Computed properties of RhPt4Au4 (I4/mmm)

This crystal was derived from Pt5Au4 (I4/mmm) by replacing 20% of the Pt by Rh in an ordered pattern.

How was it computed?
We optimised the atoms and lattice with plane-wave r2SCAN, keeping the symmetry. For comparison we relaxed it with the hybrid HSE06, PBEsol and the machine-learned potential PET-OMat-S.

Computing times, on virtual CPUs of a shared AMD EPYC server
Method | k-points | One run
r2SCAN | 8×8×8 | 84 s on 1 CPU
PBEsol | 8×8×8 | 52 s on 1 CPU
HSE06 | 8×8×8 | 82 s on 16 CPUs
PET-OMat-S | n/a | under 1 s on 1 CPU
PBEsol+DMFT (w2dynamics) | 10×10×10 | not given
One run is the wall time to compute the 9-atom cell from scratch, at fixed geometry with those k-points, plus any analysis of its bands, orbitals and charges, which differs between methods. DMFT's k-points and times are for primitive cells, which can have fewer atoms, and one run covers its bands and all the iterations of its loop.

HSE06 tends to make a metal's bands too wide and its moments too large, so a GGA is often nearer to measurement. The density of states is a broadened average over interpolated bands, and can be 20% or more from the value at the Fermi level itself.

Where are the atoms?
data_RhPt4Au4
_symmetry_space_group_name_H-M 'I4/mmm'
_symmetry_Int_Tables_number 139
_cell_length_a 8.485
_cell_length_b 8.485
_cell_length_c 4.013
_cell_angle_alpha 90
_cell_angle_beta 90
_cell_angle_gamma 90
loop_
_atom_site_label
_atom_site_fract_x
_atom_site_fract_y
_atom_site_fract_z
Rh1 0 0 0
Pt1 0.3366 0.3366 0
Au1 0 0.3292 0

What does the calculation predict?
Property | r2SCAN | HSE06 | PBEsol | PET-OMat-S
Formation energy (eV/atom) | 0.083 | 0.082 | 0.085 | 0.063
Volume per atom (Å³) | 16.05 | 15.98 | 15.70 | 16.40
Bulk modulus (GPa) | n/a | n/a | 231 | 189
Density of states within 0.4 eV of E_F (states/eV per atom) | 1.07 | 0.68 | 1.14 | n/a
Shear modulus (GPa) | n/a | n/a | 53 | 42
Debye temperature from elasticity (K) | n/a | n/a | 221 | 198

It has no band gap in r2SCAN, and the states at the Fermi level are mainly Pt d and Rh d. It has none in HSE06 either. Dynamical mean-field theory (PBEsol+DMFT in w2dynamics; U = 4.5 eV and J = 0.67 eV on Rh d) describes the paramagnet at 600 K. Such results depend on U and J. The paramagnet is a Fermi liquid. It has a mass enhancement of 1.1 and no large unscreened d moment.

What is known of its stability?
At 0 K, r2SCAN finds no imaginary vibration at the zone centre. In r2SCAN it is unstable against its elements.